Crystal record: HfLi4Zn (F-43m)

HfLi4Zn was modelled from HfCu4Zn (F-43m) by replacing Cu by Li.

VASP relaxed the cell in PBEsol, with PBE PAW potentials (Li_sv, Zn, Hf_pv), a 520 eV cutoff, Gaussian smearing of 0.1 eV. That geometry also served for the hybrid HSE06 (VASP). A copy was also relaxed with the machine-learned potential PET-OMat-S.

Computing times, on virtual CPUs of a shared Intel Xeon server
Method | k-points | One run
PBEsol (VASP) | 9×9×9 | 32 s on 1 CPU
OFR2 (VASP) | 9×9×9 | 90 s on 1 CPU
HSE06 (VASP) | 8×8×8 | 3.9 min on 16 CPUs
RPA@r2SCAN (VASP) | n/a | 95 min on 16 CPUs
PET-OMat-S | n/a | under 1 s on 1 CPU
One run is the wall time to compute the 6-atom cell from scratch, at fixed geometry with those k-points, plus any analysis of its bands, orbitals and charges, which differs between methods. HSE06 (VASP) takes its exact exchange from every second k-point along each axis. The RPA's time for a cell covers about twenty starts of its program, on the primitive cell and several k-meshes, which count as one run.

HSE06 tends to make a metal's bands too wide and its moments too large, so a GGA is often nearer to measurement. The density of states is a broadened average over interpolated bands, and can be 20% or more from the value at the Fermi level itself.

{"space_group": "F-43m (No. 216)", "abc_angstrom": [7.192, 7.192, 7.192], "angles": [90, 90, 90], "sites": [["Li", "16e", 0.1239, 0.1239, 0.6239], ["Zn", "4c", 0.25, 0.25, 0.25], ["Hf", "4a", 0, 0, 0]]}

Property | Method and value
Formation energy (eV/atom) | PBEsol gives 0.247, PET-OMat-S gives 0.217
Volume per atom (Å³) | PBEsol gives 15.50, PET-OMat-S gives 16.11
Bulk modulus (GPa) | PBEsol gives 41, PET-OMat-S gives 38
Density of states at E_F (states/eV per atom) | PBEsol gives 0.36, HSE06 gives 0.24
Shear modulus (GPa) | PBEsol gives 20, PET-OMat-S gives 19
Debye temperature from elasticity (K) | PBEsol gives 274, PET-OMat-S gives 265
Highest phonon at Γ (cm⁻¹) | PBEsol gives 626, PET-OMat-S gives 597

It has no band gap in PBEsol, and the states at the Fermi level are mainly Hf d. It has none in HSE06 either.

At 0 K, PBEsol finds no imaginary vibration at the zone centre. In PBEsol it is unstable against its elements. The RPA's numerical error is about 5 meV per atom in a crystal with a clear gap and 15 in one without, or at times three times that, so it doesn't resolve smaller differences. In RPA@r2SCAN (VASP), at the PBEsol geometry and so with some strain energy, this crystal's formation energy from the elements is 0.249 eV/atom.